Relaxed structures: LuMo6S8

In LuMo6S8, every Lu atom was replaced by Y or Er. Each began in the structure of LuMo6S8, and the atoms and the lattice relaxed within its symmetry.

LuMo6S8 (R-3), unstable to distortion according to a learned potential, relaxed in vdW-DF2 (SIESTA):
{"group": "R-3", "cell": {"a": 9.43, "c": 11.52}, "sites": [["Lu", "3a", 0, 0, 0], ["Mo", "18f", 0.0177, 0.1744, 0.4017], ["S", "6c", 0, 0, 0.235], ["S", "18f", 0.0044, 0.6205, 0.7482]]}

YMo6S8 (R-3), relaxed in LDA (VASP):
{"group": "R-3", "cell": {"a": 8.901, "c": 11.221}, "sites": [["Mo", "18f", 0.0193, 0.8389, 0.4005], ["S", "6c", 0, 0, 0.2379], ["S", "18f", 0.0056, 0.3811, 0.7513], ["Y", "3a", 0, 0, 0]]}

YMo6S8 (R-3), relaxed in vdW-DF2 (SIESTA):
{"group": "R-3", "cell": {"a": 9.438, "c": 11.601}, "sites": [["Mo", "18f", 0.0171, 0.8431, 0.4024], ["S", "6c", 0, 0, 0.2371], ["S", "18f", 0.0032, 0.3817, 0.7486], ["Y", "3a", 0, 0, 0]]}
